Relaxed structures: NpIr2Si2

A uniaxial stress strained NpIr2Si2 along [001]. Positive strain is tensile. Indices refer to the conventional cell of the ordered crystal (P4/nmm). The atoms and the rest of the lattice relaxed, so that the only stress is the imposed one.

NpIr2Si2 (P4/nmm), spin-polarized, not the ground state, relaxed in MS-PBEl (VASP):
{"group": "P4/nmm", "origin": 2, "cell": {"a": 4.082, "c": 9.88}, "sites": [["Ir", "2a", 0.25, 0.75, 0], ["Ir", "2c", 0.25, 0.25, 0.6302], ["Np", "2c", 0.25, 0.25, 0.2552], ["Si", "2b", 0.25, 0.75, 0.5], ["Si", "2c", 0.25, 0.25, 0.8693]]}

NpIr2Si2 (P4/nmm), spin-polarized, not the ground state, relaxed in r2SCAN (our DFT code):
{"group": "P4/nmm", "origin": 2, "cell": {"a": 4.122, "c": 9.853}, "sites": [["Ir", "2a", 0.25, 0.75, 0], ["Ir", "2c", 0.25, 0.25, 0.6291], ["Np", "2c", 0.25, 0.25, 0.2566], ["Si", "2b", 0.25, 0.75, 0.5], ["Si", "2c", 0.25, 0.25, 0.87]]}

NpIr2Si2 (P4/nmm), spin-polarized, not the ground state, relaxed in HSE06 (our DFT code):
{"group": "P4/nmm", "origin": 2, "cell": {"a": 4.119, "c": 9.854}, "sites": [["Ir", "2a", 0.25, 0.75, 0], ["Ir", "2c", 0.25, 0.25, 0.6279], ["Np", "2c", 0.25, 0.25, 0.2565], ["Si", "2b", 0.25, 0.75, 0.5], ["Si", "2c", 0.25, 0.25, 0.8706]]}

NpIr2Si2 (P4/nmm), +0.75% uniaxial strain along [001], spin-polarized, not the ground state, relaxed in PBEsol (our DFT code):
{"group": "P4/nmm", "origin": 2, "cell": {"a": 4.071, "c": 9.886}, "sites": [["Ir", "2a", 0.25, 0.75, 0], ["Ir", "2c", 0.25, 0.25, 0.6298], ["Np", "2c", 0.25, 0.25, 0.257], ["Si", "2b", 0.25, 0.75, 0.5], ["Si", "2c", 0.25, 0.25, 0.8689]]}

NpIr2Si2 (P4/nmm), +0.75% uniaxial strain along [001], spin-polarized, not the ground state, relaxed in MS-PBEl (VASP):
{"group": "P4/nmm", "origin": 2, "cell": {"a": 4.071, "c": 9.957}, "sites": [["Ir", "2a", 0.25, 0.75, 0], ["Ir", "2c", 0.25, 0.25, 0.6308], ["Np", "2c", 0.25, 0.25, 0.2546], ["Si", "2b", 0.25, 0.75, 0.5], ["Si", "2c", 0.25, 0.25, 0.8694]]}

NpIr2Si2 (P4/nmm), +0.75% uniaxial strain along [001], spin-polarized, not the ground state, relaxed in r2SCAN (our DFT code):
{"group": "P4/nmm", "origin": 2, "cell": {"a": 4.112, "c": 9.928}, "sites": [["Ir", "2a", 0.25, 0.75, 0], ["Ir", "2c", 0.25, 0.25, 0.6296], ["Np", "2c", 0.25, 0.25, 0.2563], ["Si", "2b", 0.25, 0.75, 0.5], ["Si", "2c", 0.25, 0.25, 0.8702]]}

NpIr2Si2 (P4/nmm), +0.75% uniaxial strain along [001], spin-polarized, not the ground state, relaxed in HSE06 (our DFT code):
{"group": "P4/nmm", "origin": 2, "cell": {"a": 4.11, "c": 9.928}, "sites": [["Ir", "2a", 0.25, 0.75, 0], ["Ir", "2c", 0.25, 0.25, 0.6283], ["Np", "2c", 0.25, 0.25, 0.2563], ["Si", "2b", 0.25, 0.75, 0.5], ["Si", "2c", 0.25, 0.25, 0.8708]]}

NpIr2Si2 (P4/nmm), +1.5% uniaxial strain along [001], spin-polarized, not the ground state, relaxed in PBEsol (our DFT code):
{"group": "P4/nmm", "origin": 2, "cell": {"a": 4.06, "c": 9.959}, "sites": [["Ir", "2a", 0.25, 0.75, 0], ["Ir", "2c", 0.25, 0.25, 0.6305], ["Np", "2c", 0.25, 0.25, 0.2567], ["Si", "2b", 0.25, 0.75, 0.5], ["Si", "2c", 0.25, 0.25, 0.8689]]}

NpIr2Si2 (P4/nmm), +1.5% uniaxial strain along [001], spin-polarized, not the ground state, relaxed in MS-PBEl (VASP):
{"group": "P4/nmm", "origin": 2, "cell": {"a": 4.061, "c": 10.031}, "sites": [["Ir", "2a", 0.25, 0.75, 0], ["Ir", "2c", 0.25, 0.25, 0.6314], ["Np", "2c", 0.25, 0.25, 0.2541], ["Si", "2b", 0.25, 0.75, 0.5], ["Si", "2c", 0.25, 0.25, 0.8695]]}

NpIr2Si2 (P4/nmm), +1.5% uniaxial strain along [001], spin-polarized, not the ground state, relaxed in r2SCAN (our DFT code):
{"group": "P4/nmm", "origin": 2, "cell": {"a": 4.102, "c": 10.002}, "sites": [["Ir", "2a", 0.25, 0.75, 0], ["Ir", "2c", 0.25, 0.25, 0.6301], ["Np", "2c", 0.25, 0.25, 0.256], ["Si", "2b", 0.25, 0.75, 0.5], ["Si", "2c", 0.25, 0.25, 0.8703]]}

NpIr2Si2 (P4/nmm), +1.5% uniaxial strain along [001], spin-polarized, not the ground state, relaxed in HSE06 (our DFT code):
{"group": "P4/nmm", "origin": 2, "cell": {"a": 4.101, "c": 10.002}, "sites": [["Ir", "2a", 0.25, 0.75, 0], ["Ir", "2c", 0.25, 0.25, 0.6287], ["Np", "2c", 0.25, 0.25, 0.256], ["Si", "2b", 0.25, 0.75, 0.5], ["Si", "2c", 0.25, 0.25, 0.871]]}

NpIr2Si2 (P4/nmm), +2.25% uniaxial strain along [001], spin-polarized, not the ground state, relaxed in PBEsol (our DFT code):
{"group": "P4/nmm", "origin": 2, "cell": {"a": 4.05, "c": 10.033}, "sites": [["Ir", "2a", 0.25, 0.75, 0], ["Ir", "2c", 0.25, 0.25, 0.6311], ["Np", "2c", 0.25, 0.25, 0.2563], ["Si", "2b", 0.25, 0.75, 0.5], ["Si", "2c", 0.25, 0.25, 0.869]]}

NpIr2Si2 (P4/nmm), +2.25% uniaxial strain along [001], spin-polarized, not the ground state, relaxed in MS-PBEl (VASP):
{"group": "P4/nmm", "origin": 2, "cell": {"a": 4.05, "c": 10.105}, "sites": [["Ir", "2a", 0.25, 0.75, 0], ["Ir", "2c", 0.25, 0.25, 0.632], ["Np", "2c", 0.25, 0.25, 0.2535], ["Si", "2b", 0.25, 0.75, 0.5], ["Si", "2c", 0.25, 0.25, 0.8696]]}

NpIr2Si2 (P4/nmm), +2.25% uniaxial strain along [001], spin-polarized, not the ground state, relaxed in r2SCAN (our DFT code):
{"group": "P4/nmm", "origin": 2, "cell": {"a": 4.092, "c": 10.076}, "sites": [["Ir", "2a", 0.25, 0.75, 0], ["Ir", "2c", 0.25, 0.25, 0.6306], ["Np", "2c", 0.25, 0.25, 0.2557], ["Si", "2b", 0.25, 0.75, 0.5], ["Si", "2c", 0.25, 0.25, 0.8705]]}

NpIr2Si2 (P4/nmm), +2.25% uniaxial strain along [001], spin-polarized, not the ground state, relaxed in HSE06 (our DFT code):
{"group": "P4/nmm", "origin": 2, "cell": {"a": 4.091, "c": 10.076}, "sites": [["Ir", "2a", 0.25, 0.75, 0], ["Ir", "2c", 0.25, 0.25, 0.629], ["Np", "2c", 0.25, 0.25, 0.2557], ["Si", "2b", 0.25, 0.75, 0.5], ["Si", "2c", 0.25, 0.25, 0.8712]]}

NpIr2Si2 (P4/nmm), +2.25% uniaxial strain along [001], other dimensions held, spin-polarized, not the ground state, relaxed in PBEsol (our DFT code):
{"group": "P4/nmm", "origin": 2, "cell": {"a": 4.081, "c": 10.033}, "sites": [["Ir", "2a", 0.25, 0.75, 0], ["Ir", "2c", 0.25, 0.25, 0.6303], ["Np", "2c", 0.25, 0.25, 0.2568], ["Si", "2b", 0.25, 0.75, 0.5], ["Si", "2c", 0.25, 0.25, 0.8694]]}

NpIr2Si2 (P4/nmm), +2.25% uniaxial strain along [001], other dimensions held, spin-polarized, not the ground state, relaxed in MS-PBEl (VASP):
{"group": "P4/nmm", "origin": 2, "cell": {"a": 4.082, "c": 10.105}, "sites": [["Ir", "2a", 0.25, 0.75, 0], ["Ir", "2c", 0.25, 0.25, 0.6313], ["Np", "2c", 0.25, 0.25, 0.254], ["Si", "2b", 0.25, 0.75, 0.5], ["Si", "2c", 0.25, 0.25, 0.8699]]}

NpIr2Si2 (P4/nmm), +2.25% uniaxial strain along [001], other dimensions held, spin-polarized, not the ground state, relaxed in r2SCAN (our DFT code):
{"group": "P4/nmm", "origin": 2, "cell": {"a": 4.122, "c": 10.076}, "sites": [["Ir", "2a", 0.25, 0.75, 0], ["Ir", "2c", 0.25, 0.25, 0.6299], ["Np", "2c", 0.25, 0.25, 0.256], ["Si", "2b", 0.25, 0.75, 0.5], ["Si", "2c", 0.25, 0.25, 0.8708]]}

NpIr2Si2 (P4/nmm), +2.25% uniaxial strain along [001], other dimensions held, spin-polarized, not the ground state, relaxed in HSE06 (our DFT code):
{"group": "P4/nmm", "origin": 2, "cell": {"a": 4.119, "c": 10.076}, "sites": [["Ir", "2a", 0.25, 0.75, 0], ["Ir", "2c", 0.25, 0.25, 0.6284], ["Np", "2c", 0.25, 0.25, 0.2563], ["Si", "2b", 0.25, 0.75, 0.5], ["Si", "2c", 0.25, 0.25, 0.8715]]}
